Computed properties of BaAgInP2 (C2/m)

The starting structure is a calculated one from the Alexandria database (agm005007183).

HSE06: hybrid DFT (our DFT code), gave the structure
r2SCAN: meta-GGA DFT (our DFT code), relaxed for itself
PET-OMat-S: machine-learned potential, relaxed for itself
MS-B86bl: meta-GGA DFT (VASP), at the HSE06 geometry

Computing times, on virtual CPUs of a shared AMD EPYC server
Method | k-points | One run
HSE06 (our DFT code) | 6×6×3 | 1.7 min on 4 CPUs
r2SCAN (our DFT code) | 6×6×3 | 78 s on 1 CPU
MS-B86bl (VASP) | 6×6×3 | not given
r2SCAN+D4 (our DFT code) | 6×6×3 | 50 s on 1 CPU
HSE12 (our DFT code) | 4×4×2 | 70 s on 2 CPUs
PET-OMat-S | n/a | under 1 s on 1 CPU
One run is the wall time to compute the 10-atom cell from scratch, at fixed geometry with those k-points, plus any analysis of its bands, orbitals and charges, which differs between methods. Semilocal runs correct the energies, forces and stresses of HSE12 (our DFT code) for a coarse k-mesh, and a single run's time leaves them out.

The formation energy's elemental references include orthorhombic P. MS-B86bl is a meta-GGA “made simple”, meant for molecules on metals. MS-B86bl typically makes a semiconductor's gap 0.8 eV too narrow.

{"space_group": "C2/m (No. 12)", "abc_angstrom": [13.387, 4.331, 9.298], "angles": [90, 98.95, 90], "sites": [["P", "4i", 0.126, 0, 0.8325], ["P", "4i", 0.3721, 0, 0.5829], ["Ag", "4i", 0.1666, 0, 0.5624], ["In", "4i", 0.4424, 0, 0.3115], ["Ba", "4i", 0.1635, 0, 0.1822]]}

Ba has 3 P at 3.16 to 3.21 Å.

Property | Method and value
Band gap (eV) | HSE06 gives 0.63, r2SCAN gives 0.33, MS-B86bl gives 0.32
Formation energy (eV/atom) | HSE06 gives −0.559, r2SCAN gives −0.598, PET-OMat-S gives −0.471
Volume per atom (Å³) | HSE06 gives 26.63, r2SCAN gives 26.61, PET-OMat-S gives 27.14
Bulk modulus (GPa) | PET-OMat-S gives 41
Harmonic-mean electron mass (m_e) | r2SCAN gives 0.158
Harmonic-mean hole mass (m_e) | r2SCAN gives 0.56

In HSE06 the gap is indirect. All-electron PBEsol in the program FLEUR disagrees on the band gap, giving 0.00 eV. Local-orbital vdW-DF-C09 in the program SIESTA disagrees on the band gap, giving 0.00 eV.

At 0 K, PBEsol in our DFT code finds almost no stiffness against one strain.